Relaxed structures from a DFT study of Fe on Si's site in SiC (F-43m)

They can include metastable forms and reference structures, such as a clean host or a free molecule. Learned potentials proposed many of the starting structures, and made any amorphous part.

A periodic cell (C36FeSi35, charge -2, atomic moments summing to 3.5 μB), relaxed in r2SCAN:
72
Lattice="0 -4.3567 8.7134 8.7134 0 4.3567 -4.3567 8.7134 0" pbc="T T T"
C -1.086 3.267 1.093
C 1.163 1.153 1.161
Si 2.178 0.023 2.179
Si 0.031 2.172 2.162
Si -2.176 4.359 2.171
Si 2.186 4.362 2.185
Si 0.001 6.542 2.18
C 1.095 -1.09 3.267
C -1.081 1.1 3.257
C 3.292 1.09 3.29
C 1.096 3.284 3.279
C -1.09 5.448 3.266
C 3.265 5.456 3.27
C 1.089 7.625 3.269
Si 0 0.007 4.34
Si 6.55 2.176 4.335
Si 4.372 0.005 4.366
Si -2.169 2.176 4.352
Si 2.185 2.185 4.354
Si 0.006 4.358 4.355
Si 4.353 4.373 4.356
Si -2.185 6.536 4.357
Si 2.179 6.546 4.376
Fe 4.368 8.661 4.351
C 3.269 -1.09 5.446
C 1.095 1.088 5.44
C -1.072 3.267 5.425
C -3.267 5.447 5.447
C 5.446 5.451 5.449
C 5.455 1.095 5.452
C 3.268 3.274 5.452
C 1.07 5.437 5.452
C 3.179 7.552 5.532
Si -0.024 -2.186 6.546
Si 4.348 -2.183 6.544
Si 2.175 -0.006 6.537
Si 6.538 -0.012 6.539
Si -0.002 2.174 6.529
Si 4.364 2.181 6.534
Si -2.181 4.338 6.531
Si 2.174 4.362 6.541
Si 4.339 6.543 6.535
C -3.179 3.187 7.538
C 1.094 -1.097 7.621
C 5.424 -1.088 7.635
C -1.07 1.068 7.624
C 3.264 1.093 7.62
C 1.082 3.263 7.624
C 5.449 3.27 7.626
C -1.104 5.443 7.622
C 3.267 5.429 7.643
Si 2.163 -2.189 8.737
Si 6.525 -2.177 8.713
Si 0.009 -0.013 8.713
Si 4.357 0.001 8.715
Si -2.178 2.182 8.697
Si 2.179 2.181 8.718
Si -0.018 4.358 8.708
Si 4.356 4.353 8.728
C 5.419 -3.269 9.784
C 3.276 -1.069 9.803
C 7.626 -1.075 9.778
C 1.09 1.088 9.805
C 5.447 1.082 9.782
C -1.091 3.264 9.806
C 3.264 3.261 9.807
Si 4.355 -2.169 10.891
Si 6.537 0.001 10.884
Si 4.375 2.184 10.895
Si 2.179 4.379 10.896
C 7.547 -3.199 11.907
C 5.432 -1.068 11.982

A periodic cell (C36FeSi35), relaxed in r2SCAN:
72
Lattice="0 -4.3567 8.7134 8.7134 0 4.3567 -4.3567 8.7134 0" pbc="T T T"
Fe 0.002 0.002 0.001
C 1.102 1.101 1.1
C -1.09 3.271 1.092
Si 2.182 -0.008 2.18
Si -0.008 2.178 2.178
Si -2.178 4.356 2.182
Si 2.178 4.354 2.177
Si 0.001 6.532 2.178
C 1.093 -1.091 3.271
C -1.092 1.092 3.271
C 3.271 1.089 3.269
C 1.09 3.269 3.269
C -1.089 5.446 3.267
C 3.266 5.44 3.266
C 1.087 7.62 3.266
Si 2.178 6.533 4.347
Si 0.001 0.002 4.356
Si 4.36 0 4.358
Si -2.18 2.18 4.36
Si 2.18 2.18 4.356
Si 6.535 2.181 4.366
Si -0.001 4.357 4.356
Si 4.357 4.358 4.358
Si -2.175 6.536 4.358
C 3.27 -1.089 5.446
C 1.091 1.091 5.443
C 5.442 1.093 5.448
C -1.089 3.266 5.445
C 3.268 3.269 5.446
C -3.265 5.447 5.442
C 1.091 5.445 5.445
C 5.447 5.441 5.45
C 3.263 7.619 5.453
Si 0.01 -2.176 6.533
Si 4.361 -2.175 6.533
Si 2.181 0.004 6.533
Si 6.535 0.012 6.535
Si 0 2.178 6.534
Si 4.355 2.181 6.536
Si -2.179 4.367 6.535
Si 2.18 4.359 6.535
Si 4.368 6.535 6.538
C 1.093 -1.085 7.62
C 5.445 -1.089 7.624
C -1.088 1.087 7.623
C 3.267 1.091 7.623
C -3.262 3.26 7.619
C 1.087 3.267 7.622
C 5.445 3.267 7.627
C -1.085 5.448 7.62
C 3.268 5.444 7.627
Si 2.179 -2.178 8.704
Si 6.535 -2.177 8.714
Si 0.001 -0.002 8.713
Si 4.355 0.001 8.712
Si -2.178 2.176 8.724
Si 2.176 2.177 8.71
Si -0.001 4.356 8.712
Si 4.357 4.356 8.716
C 5.443 -3.267 9.801
C 3.269 -1.087 9.802
C 7.623 -1.087 9.8
C 1.089 1.087 9.802
C 5.444 1.089 9.804
C -1.086 3.263 9.803
C 3.265 3.263 9.799
Si 4.357 -2.177 10.891
Si 6.534 0.001 10.893
Si 4.345 2.175 10.891
Si 2.177 4.347 10.89
C 7.615 -3.259 11.97
C 5.444 -1.088 11.981

A periodic cell (C36FeSi35, atomic moments summing to 1.8 μB), relaxed in r2SCAN:
72
Lattice="0 -4.3567 8.7134 8.7134 0 4.3567 -4.3567 8.7134 0" pbc="T T T"
C 1.106 1.136 1.089
C -1.091 3.283 1.091
Si 2.167 -0.015 2.166
Si -0.012 2.191 2.172
Si 2.174 4.349 2.174
Si -2.173 4.359 2.187
Si 0.01 6.537 2.182
C 1.086 -1.093 3.269
C -1.089 1.097 3.258
C 3.26 1.087 3.262
C 1.085 3.27 3.271
C 3.259 5.426 3.266
C -1.084 5.451 3.272
C 1.102 7.623 3.275
Si 0 0.011 4.347
Si 4.361 0 4.353
Fe 8.666 0.002 4.362
Si 2.177 2.182 4.355
Si 6.54 2.2 4.355
Si -0.005 4.357 4.363
Si 4.357 4.357 4.36
Si -2.174 6.54 4.359
Si 2.182 6.512 4.357
C 3.271 -1.085 5.446
C 1.087 1.097 5.441
C 5.455 1.091 5.436
C -1.1 3.265 5.45
C 3.271 3.265 5.446
C 1.085 5.435 5.449
C -3.269 5.453 5.446
C 5.45 5.43 5.458
C 3.263 7.534 5.487
Si 0.008 -2.146 6.519
Si 2.184 0.014 6.53
Si 6.55 0.001 6.523
Si -0.005 2.18 6.539
Si 4.367 2.18 6.533
Si -2.194 4.37 6.548
Si 2.183 4.354 6.54
Si 0.003 6.533 6.532
Si 4.363 6.506 6.552
C 1.098 -1.07 7.612
C 5.447 -1.094 7.619
C -1.089 1.085 7.625
C 3.275 1.096 7.621
C -3.263 3.227 7.629
C 1.089 3.265 7.625
C 5.451 3.266 7.628
C -1.088 5.448 7.625
C 3.271 5.426 7.645
Si 2.176 -2.166 8.695
Si 6.541 -2.18 8.714
Si 0.004 0.004 8.711
Si 4.359 0.001 8.709
Si -2.182 2.165 8.732
Si 2.181 2.179 8.714
Si 6.531 2.177 8.715
Si 4.36 4.349 8.724
Si 0.001 4.354 8.714
C 5.448 -3.267 9.807
C 3.271 -1.086 9.795
C 7.624 -1.069 9.782
C 1.092 1.089 9.801
C 5.445 1.088 9.802
C -1.087 3.261 9.803
C 3.273 3.259 9.81
Si 4.353 -2.177 10.889
Si 6.534 0.001 10.89
Si 4.34 2.159 10.896
Si 2.195 4.354 10.9
C 7.624 -3.18 11.937
C 5.436 -1.084 11.977

A periodic cell (C36FeSi35, atomic moments summing to 3.5 μB), relaxed in r2SCAN:
72
Lattice="0 -4.3567 8.7134 8.7134 0 4.3567 -4.3567 8.7134 0" pbc="T T T"
C 1.105 1.159 1.143
C -1.09 3.28 1.094
Si 2.171 -0.01 2.184
Si -0.013 2.199 2.194
Si -2.179 4.361 2.183
Si 2.178 4.358 2.181
Si 0.003 6.537 2.178
C 1.089 -1.094 3.272
C -1.093 1.096 3.266
C 3.268 1.09 3.27
C 1.092 3.28 3.278
C 3.27 5.441 3.267
C -1.086 5.45 3.268
C 1.1 7.624 3.27
Si -0.001 0.007 4.348
Si 4.365 -0.001 4.359
Si 2.178 2.183 4.359
Si 6.54 2.192 4.365
Si -0.001 4.361 4.359
Si 4.355 4.357 4.362
Si -2.174 6.537 4.358
Si 2.186 6.526 4.359
C 3.271 -1.089 5.445
C 1.089 1.09 5.44
C 5.453 1.09 5.445
C -1.085 3.266 5.436
C 3.269 3.266 5.449
C -3.264 5.448 5.442
C 1.088 5.442 5.452
C 5.445 5.441 5.452
C 3.243 7.57 5.512
Si 0.01 -2.157 6.514
Si 4.356 -2.179 6.536
Si 2.183 0.008 6.529
Si 6.537 -0.003 6.542
Si -0.002 2.178 6.531
Si 4.361 2.179 6.537
Si -2.184 4.353 6.529
Si 2.179 4.354 6.542
Si 4.357 6.517 6.553
C 1.092 -1.078 7.614
C 5.436 -1.095 7.628
C -1.086 1.081 7.619
C 3.268 1.09 7.621
C -3.237 3.209 7.565
C 1.084 3.263 7.625
C 5.448 3.267 7.627
C -1.098 5.444 7.624
C 3.269 5.428 7.641
Fe 0.001 -4.355 8.713
Si 2.174 -2.166 8.701
Si 6.535 -2.181 8.711
Si 0.003 0.003 8.712
Si 4.355 -0.003 8.708
Si -2.184 2.168 8.713
Si 2.179 2.178 8.711
Si 6.534 2.177 8.714
Si 4.36 4.349 8.721
Si -0.006 4.354 8.711
C 5.443 -3.268 9.803
C 3.269 -1.083 9.805
C 7.624 -1.078 9.784
C 1.091 1.09 9.802
C 5.444 1.076 9.79
C -1.097 3.265 9.801
C 3.271 3.256 9.803
Si 4.356 -2.177 10.893
Si 6.535 -0.001 10.885
Si 4.359 2.158 10.881
Si 2.19 4.348 10.887
C 7.609 -3.194 11.929
C 5.441 -1.083 11.98

A periodic cell (C36FeSi35, charge +2, atomic moments summing to 2 μB), relaxed in r2SCAN:
72
Lattice="0 -4.3567 8.7134 8.7134 0 4.3567 -4.3567 8.7134 0" pbc="T T T"
C 1.094 1.095 1.095
C -1.091 3.272 1.091
Si 2.198 -0.036 2.196
Si -0.037 2.192 2.198
Si -2.18 4.354 2.19
Si 0.002 6.523 2.176
C 1.091 -1.088 3.276
C -1.097 1.092 3.28
C 3.262 1.09 3.262
C 1.092 3.262 3.267
C -1.09 5.446 3.266
C 3.268 5.431 3.263
C 1.084 7.621 3.264
Si 2.163 6.514 4.314
Si 0.004 0.003 4.367
Si 4.35 -0.005 4.357
Si 2.177 2.176 4.36
Si 6.516 2.194 4.395
Si 4.356 4.346 4.363
Si -0.005 4.361 4.351
Si -2.166 6.537 4.359
C 3.268 -1.088 5.447
C 1.087 1.091 5.446
C 5.435 1.09 5.445
C 3.267 3.266 5.444
C -3.266 5.448 5.44
C 5.447 5.437 5.447
C 1.102 5.454 5.443
C 3.279 7.63 5.437
C -1.095 3.268 5.451
Si 0.038 -2.158 6.519
Si 4.367 -2.168 6.527
Si 2.183 0.011 6.529
Si 6.518 0.039 6.55
Si 0.003 2.183 6.535
Si 4.346 2.184 6.54
Si -2.162 4.397 6.522
Si 2.183 4.356 6.53
Si 4.398 6.519 6.553
C 1.089 -1.079 7.622
C 5.454 -1.09 7.622
C -1.096 1.098 7.622
C 3.267 1.088 7.624
C -3.276 3.272 7.633
C 1.091 3.271 7.619
C 5.444 3.265 7.625
C -1.075 5.452 7.622
C 3.267 5.454 7.617
Fe 0.003 -4.346 8.714
Si 2.195 -2.162 8.677
Si 6.541 -2.178 8.715
Si 0 0.007 8.718
Si 4.351 0.003 8.708
Si 2.173 2.173 8.701
Si 6.525 2.186 8.723
Si 0.01 4.352 8.71
Si 4.362 4.356 8.707
Si -2.162 2.162 8.753
C 5.454 -3.266 9.806
C 3.27 -1.097 9.805
C 7.62 -1.091 9.811
C 1.091 1.088 9.8
C 5.444 1.093 9.816
C -1.082 3.266 9.802
C 3.265 3.267 9.79
Si 4.359 -2.185 10.893
Si 2.17 -0.01 10.881
Si 6.534 0.001 10.901
Si 4.314 2.158 10.871
Si 2.162 4.318 10.872
C 7.624 -3.272 11.98
C 5.45 -1.098 11.98

A periodic cell (C36FeSi35, charge -4, atomic moments summing to 3.1 μB), relaxed in r2SCAN:
72
Lattice="0 -4.3567 8.7134 8.7134 0 4.3567 -4.3567 8.7134 0" pbc="T T T"
C -1.086 3.271 1.092
C 1.174 1.172 1.177
Si 2.167 0.012 2.168
Si 0.018 2.169 2.165
Si -2.174 4.357 2.173
Si 2.186 4.361 2.185
Si 0.001 6.544 2.18
C 1.091 -1.091 3.272
C -1.086 1.096 3.267
C 3.284 1.09 3.281
C 1.097 3.284 3.278
C -1.087 5.446 3.267
C 3.262 5.451 3.269
C 1.087 7.622 3.269
Si 0 0.006 4.347
Si 6.552 2.175 4.342
Si 4.369 0.003 4.361
Si -2.172 2.176 4.361
Si 2.186 2.189 4.352
Si 0.006 4.357 4.358
Si 4.352 4.371 4.357
Si -2.184 6.538 4.355
Si 2.192 6.553 4.376
C 3.271 -1.091 5.444
C 1.096 1.091 5.438
C -1.074 3.27 5.429
C -3.263 5.443 5.439
C 1.075 5.437 5.448
C 5.447 1.094 5.451
C 3.268 3.274 5.455
C 5.449 5.442 5.452
C 3.182 7.543 5.542
Si -0.015 -2.191 6.543
Si 4.355 -2.18 6.541
Si 2.174 -0.007 6.534
Si 6.548 -0.008 6.528
Si -0.004 2.175 6.531
Si 4.363 2.183 6.536
Si -2.192 4.341 6.545
Si 2.179 4.364 6.542
Si 4.343 6.545 6.53
C -3.178 3.176 7.533
C 1.094 -1.092 7.616
C 5.431 -1.088 7.631
C -1.075 1.071 7.625
C 3.265 1.088 7.619
C 1.085 3.262 7.622
C 5.451 3.266 7.628
C -1.092 5.439 7.619
C 3.27 5.431 7.646
Si 2.162 -2.193 8.724
Si 6.528 -2.176 8.718
Si 0.007 -0.009 8.71
Si 4.356 -0.005 8.713
Si -2.19 2.186 8.7
Si 2.179 2.179 8.714
Si 4.356 4.348 8.726
Si -0.013 4.355 8.709
C 5.423 -3.272 9.792
C 3.272 -1.074 9.802
C 7.624 -1.075 9.785
C 1.09 1.086 9.805
C 5.438 1.079 9.782
C -1.087 3.259 9.802
C 3.261 3.256 9.801
Si 4.355 -2.166 10.893
Si 6.532 0.004 10.887
Si 4.369 2.188 10.901
Si 2.19 4.372 10.904
C 7.538 -3.178 11.896
C 5.433 -1.067 11.984
Fe 4.362 4.331 13.055

A periodic cell (C36FeSi35, charge -4, atomic moments summing to 3.5 μB), relaxed in r2SCAN:
72
Lattice="0 -4.3567 8.7134 8.7134 0 4.3567 -4.3567 8.7134 0" pbc="T T T"
C -1.087 3.268 1.091
C 1.164 1.164 1.165
Si 2.18 0.024 2.17
Si 0.028 2.178 2.163
Si -2.177 4.358 2.171
Si 2.186 4.362 2.184
Si 0 6.546 2.178
C 1.096 -1.089 3.265
C -1.082 1.097 3.257
C 3.29 1.09 3.29
C 1.096 3.287 3.282
C -1.09 5.449 3.265
C 3.263 5.456 3.27
C 1.086 7.623 3.27
Si 0.002 0.007 4.342
Si 6.551 2.174 4.336
Si 4.37 0.005 4.367
Si -2.169 2.177 4.352
Si 2.185 2.186 4.355
Si 0 4.357 4.357
Si 4.353 4.371 4.356
Si -2.183 6.539 4.359
Si 2.175 6.545 4.377
Fe 4.365 8.65 4.357
C 3.27 -1.09 5.447
C 1.095 1.088 5.441
C -1.075 3.265 5.427
C -3.267 5.446 5.447
C 1.07 5.433 5.448
C 5.447 5.449 5.449
C 5.452 1.095 5.453
C 3.268 3.276 5.451
C 3.177 7.541 5.532
Si -0.022 -2.182 6.547
Si 4.352 -2.181 6.541
Si 2.176 -0.005 6.537
Si 6.538 -0.013 6.532
Si -0.002 2.174 6.531
Si 4.361 2.182 6.532
Si -2.181 4.339 6.537
Si 2.172 4.359 6.539
Si 4.341 6.54 6.537
C -3.177 3.179 7.537
C 1.097 -1.096 7.624
C 5.427 -1.086 7.634
C -1.069 1.068 7.626
C 3.265 1.093 7.622
C 1.083 3.262 7.623
C 5.447 3.269 7.626
C -1.097 5.443 7.62
C 3.265 5.429 7.643
Si 2.166 -2.19 8.736
Si 6.526 -2.174 8.714
Si 0.01 -0.013 8.714
Si 4.356 0 8.716
Si -2.177 2.183 8.697
Si 2.177 2.182 8.718
Si -0.014 4.359 8.707
Si 4.355 4.353 8.727
C 5.422 -3.268 9.784
C 3.276 -1.07 9.803
C 7.626 -1.075 9.778
C 1.09 1.088 9.806
C 5.449 1.081 9.781
C -1.088 3.264 9.801
C 3.261 3.263 9.808
Si 4.355 -2.169 10.892
Si 6.537 0 10.887
Si 4.373 2.181 10.891
Si 2.176 4.382 10.901
C 7.549 -3.19 11.906
C 5.432 -1.069 11.983

A periodic cell (C36FeSi35, charge -3, atomic moments summing to 3.3 μB), relaxed in r2SCAN:
72
Lattice="0 -4.3567 8.7134 8.7134 0 4.3567 -4.3567 8.7134 0" pbc="T T T"
C -1.088 3.269 1.091
C 1.163 1.161 1.163
Si 2.178 0.023 2.166
Si 0.029 2.178 2.162
Si -2.177 4.359 2.17
Si 2.187 4.364 2.184
Si 0 6.543 2.18
C 1.098 -1.089 3.265
C -1.081 1.098 3.255
C 3.288 1.091 3.289
C 1.096 3.29 3.284
C -1.091 5.448 3.267
C 3.263 5.457 3.271
C 1.084 7.623 3.273
Si 0.003 0.01 4.34
Si 6.553 2.171 4.337
Si 4.368 0.007 4.368
Si -2.169 2.175 4.35
Si 2.186 2.186 4.355
Si 0 4.358 4.36
Si 4.355 4.374 4.356
Si -2.184 6.536 4.359
Si 2.178 6.546 4.38
Fe 4.368 8.648 4.356
C 3.268 -1.091 5.448
C 1.096 1.089 5.439
C -1.077 3.265 5.427
C -3.268 5.445 5.448
C 5.448 5.45 5.449
C 5.452 1.095 5.452
C 3.268 3.278 5.452
C 1.069 5.436 5.45
C 3.176 7.543 5.534
Si -0.021 -2.183 6.546
Si 4.351 -2.182 6.543
Si 2.176 -0.002 6.536
Si 6.538 -0.011 6.53
Si -0.004 2.172 6.529
Si 4.361 2.18 6.531
Si -2.183 4.34 6.538
Si 2.173 4.363 6.538
Si 4.342 6.54 6.536
C -3.176 3.178 7.536
C 1.1 -1.096 7.622
C 5.426 -1.085 7.634
C -1.069 1.066 7.625
C 3.265 1.094 7.622
C 1.083 3.262 7.622
C 5.447 3.269 7.625
C -1.098 5.442 7.621
C 3.264 5.429 7.645
Si 2.164 -2.195 8.737
Si 6.525 -2.175 8.715
Si 0.011 -0.012 8.714
Si 4.356 0.002 8.718
Si -2.177 2.183 8.696
Si 2.177 2.18 8.719
Si -0.014 4.36 8.708
Si 4.354 4.354 8.726
C 5.423 -3.269 9.785
C 3.273 -1.07 9.803
C 7.627 -1.074 9.775
C 1.09 1.088 9.806
C 5.449 1.08 9.78
C -1.086 3.262 9.802
C 3.259 3.263 9.808
Si 4.355 -2.17 10.89
Si 6.537 0.001 10.884
Si 4.372 2.18 10.889
Si 2.177 4.38 10.905
C 7.549 -3.192 11.906
C 5.435 -1.068 11.982

A periodic cell (C36FeSi35, charge -1, atomic moments summing to 4.2 μB), relaxed in r2SCAN:
72
Lattice="0 -4.3567 8.7134 8.7134 0 4.3567 -4.3567 8.7134 0" pbc="T T T"
Fe 0.001 0.002 0.001
C -1.087 3.267 1.09
C 1.161 1.157 1.157
Si 2.184 0.012 2.182
Si 0.016 2.183 2.179
Si -2.176 4.358 2.176
Si 2.184 4.363 2.184
Si 0.001 6.539 2.18
C 1.093 -1.09 3.265
C -1.086 1.093 3.258
C 3.284 1.092 3.284
C 1.095 3.284 3.279
C -1.089 5.447 3.267
C 3.265 5.454 3.271
C 1.09 7.624 3.27
Si 0.001 0.005 4.344
Si 6.535 2.184 4.346
Si 4.366 0.002 4.363
Si -2.173 2.175 4.352
Si 2.184 2.185 4.358
Si 0.001 4.358 4.358
Si 4.353 4.369 4.358
Si -2.181 6.535 4.357
Si 2.174 6.534 4.371
C 3.268 -1.09 5.446
C 1.093 1.088 5.44
C 5.451 1.092 5.449
C -1.079 3.263 5.43
C -3.266 5.444 5.446
C 5.448 5.447 5.45
C 3.27 3.273 5.451
C 1.075 5.436 5.452
C 3.201 7.556 5.514
Si -0.011 -2.176 6.529
Si 4.351 -2.182 6.539
Si 2.177 -0.003 6.535
Si 6.535 -0.01 6.536
Si 0 2.174 6.531
Si 4.36 2.179 6.535
Si -2.179 4.342 6.532
Si 2.175 4.357 6.541
Si 4.346 6.533 6.54
C 1.093 -1.095 7.62
C 5.429 -1.091 7.63
C -1.074 1.072 7.622
C 3.265 1.09 7.621
C -3.2 3.197 7.559
C 1.084 3.262 7.625
C 5.448 3.267 7.624
C -1.098 5.442 7.621
C 3.267 5.43 7.641
Si 2.182 -2.176 8.724
Si 6.528 -2.179 8.712
Si 0.007 -0.008 8.713
Si 4.356 0.001 8.713
Si -2.174 2.174 8.704
Si 2.179 2.178 8.716
Si 4.357 4.35 8.723
Si -0.011 4.356 8.709
C 5.427 -3.269 9.79
C 3.276 -1.071 9.805
C 7.624 -1.078 9.782
C 1.089 1.088 9.805
C 5.447 1.082 9.785
C -1.091 3.264 9.804
C 3.265 3.261 9.807
Si 4.357 -2.171 10.893
Si 6.536 0.002 10.884
Si 4.368 2.175 10.891
Si 2.174 4.368 10.891
C 7.555 -3.199 11.913
C 5.434 -1.07 11.981

A periodic cell (C36FeSi35, charge +1, atomic moments summing to 1 μB), relaxed in r2SCAN:
72
Lattice="0 -4.3567 8.7134 8.7134 0 4.3567 -4.3567 8.7134 0" pbc="T T T"
Fe 0 0.003 0.004
C 1.084 1.115 1.088
C -1.095 3.27 1.096
Si 2.177 -0.018 2.179
Si -0.028 2.187 2.197
Si 2.171 4.349 2.177
Si -2.183 4.353 2.191
Si 0 6.528 2.182
C 1.093 -1.088 3.274
C -1.1 1.086 3.274
C 3.256 1.091 3.26
C 1.085 3.269 3.274
C -1.092 5.444 3.27
C 3.263 5.437 3.27
C 1.084 7.625 3.265
Si 2.158 6.519 4.333
Si 0.001 0.002 4.361
Si 4.347 -0.002 4.355
Si 2.173 2.179 4.36
Si 6.517 2.188 4.386
Si -0.013 4.354 4.362
Si 4.351 4.352 4.364
Si -2.175 6.534 4.361
C 3.266 -1.09 5.446
C 1.085 1.09 5.447
C 5.434 1.085 5.448
C 3.265 3.264 5.449
C -3.263 5.44 5.446
C 1.09 5.442 5.448
C 3.28 7.605 5.436
C -1.105 3.261 5.457
C 5.445 5.438 5.452
Si 0.027 -2.167 6.522
Si 4.36 -2.176 6.53
Si 2.179 0.004 6.532
Si 6.533 0.018 6.532
Si -0.003 2.177 6.54
Si 4.348 2.177 6.54
Si -2.18 4.374 6.546
Si 2.177 4.353 6.536
Si 4.382 6.521 6.556
C 1.091 -1.086 7.624
C 5.454 -1.096 7.617
C -1.092 1.085 7.627
C 3.264 1.086 7.625
C -3.283 3.246 7.64
C 1.086 3.265 7.626
C 5.442 3.261 7.628
C -1.078 5.444 7.624
C 3.266 5.441 7.627
Si 2.194 -2.17 8.69
Si 6.54 -2.179 8.715
Si 0 -0.002 8.72
Si 4.356 -0.003 8.706
Si -2.164 2.164 8.744
Si 2.173 2.173 8.71
Si 6.525 2.176 8.721
Si 0.008 4.353 8.72
Si 4.359 4.351 8.716
C 5.455 -3.266 9.814
C 3.269 -1.088 9.805
C 7.622 -1.089 9.806
C 1.087 1.086 9.805
C 5.442 1.082 9.809
C -1.086 3.266 9.809
C 3.261 3.263 9.8
Si 4.356 -2.178 10.894
Si 6.533 -0.003 10.898
Si 4.327 2.158 10.877
Si 2.18 4.336 10.894
C 7.631 -3.25 11.991
C 5.443 -1.091 11.984

A periodic cell (C36FeSi35, charge +1, atomic moments summing to 2.8 μB), relaxed in r2SCAN:
72
Lattice="0 -4.3567 8.7134 8.7134 0 4.3567 -4.3567 8.7134 0" pbc="T T T"
C 1.113 1.109 1.104
C -1.096 3.27 1.092
Si 2.195 -0.029 2.189
Si -0.031 2.182 2.19
Si -2.184 4.363 2.183
Si 0.002 6.525 2.176
C 1.091 -1.088 3.272
C -1.1 1.088 3.277
C 3.265 1.089 3.266
C 1.095 3.264 3.263
C -1.089 5.446 3.264
C 3.27 5.449 3.267
C 1.083 7.619 3.266
Si 0.002 4.356 4.346
Si 2.166 6.53 4.343
Si 0.003 0.003 4.362
Si 4.354 -0.005 4.359
Si -2.181 2.186 4.363
Si 2.178 2.178 4.358
Si 6.516 2.183 4.388
Si 4.355 4.359 4.361
Si -2.17 6.536 4.357
Fe 4.357 8.698 4.358
C 3.271 -1.091 5.446
C 1.091 1.089 5.444
C -1.076 3.269 5.434
C 3.266 3.27 5.444
C -3.259 5.446 5.439
C 1.095 5.447 5.443
C 5.443 5.455 5.443
C 5.431 1.09 5.453
C 3.216 7.631 5.487
Si 0.031 -2.174 6.525
Si 4.365 -2.173 6.534
Si 2.184 0.005 6.531
Si 0.004 2.18 6.531
Si 4.347 2.184 6.539
Si -2.149 4.37 6.512
Si 2.18 4.358 6.533
Si 4.369 6.537 6.546
Si 6.507 0.014 6.559
C 1.094 -1.087 7.621
C 5.436 -1.088 7.64
C -1.087 1.088 7.622
C 3.266 1.089 7.625
C -3.217 3.275 7.581
C 1.091 3.268 7.621
C 5.443 3.268 7.624
C -1.074 5.447 7.618
C 3.265 5.45 7.623
Si 2.196 -2.174 8.684
Si 6.535 -2.177 8.716
Si 0.002 -0.002 8.716
Si 4.347 0 8.716
Si -2.164 2.176 8.725
Si 2.175 2.174 8.706
Si 0.006 4.352 8.71
Si 4.361 4.359 8.711
C 5.449 -3.267 9.807
C 3.268 -1.093 9.809
C 7.623 -1.091 9.807
C 1.091 1.086 9.801
C 5.446 1.09 9.811
C -1.081 3.264 9.802
C 3.266 3.266 9.794
Si 4.357 -2.182 10.894
Si 2.177 -0.003 10.887
Si 6.537 -0.001 10.899
Si 4.343 2.176 10.881
Si 2.166 4.325 10.88
C 7.6 -3.25 11.965
C 5.444 -1.092 11.982
